Relaxed structures: HfSi2N4

In HfSi2N4, a fraction x of the Hf atoms was replaced by Pb. Every composition used one cell of 14 atoms with 2 of these sites, and the atoms and the lattice relaxed.

HfSi2N4 (R3m), relaxed in PBEsol (Quantum ESPRESSO):
{"group": "R3m", "cell": {"a": 5.74, "c": 14.953}, "sites": [["Hf", "3a", 0, 0, 0.3742], ["Hf", "3a", 0, 0, 0.7463], ["N", "3a", 0, 0, 0.1464], ["N", "3a", 0, 0, 0.6054], ["N", "9b", 0.0244, 0.5122, 0.1395], ["N", "9b", 0.1677, 0.3353, 0.9516], ["Si", "3a", 0, 0, 0.9829], ["Si", "9b", 0.1701, 0.3403, 0.2071]]}
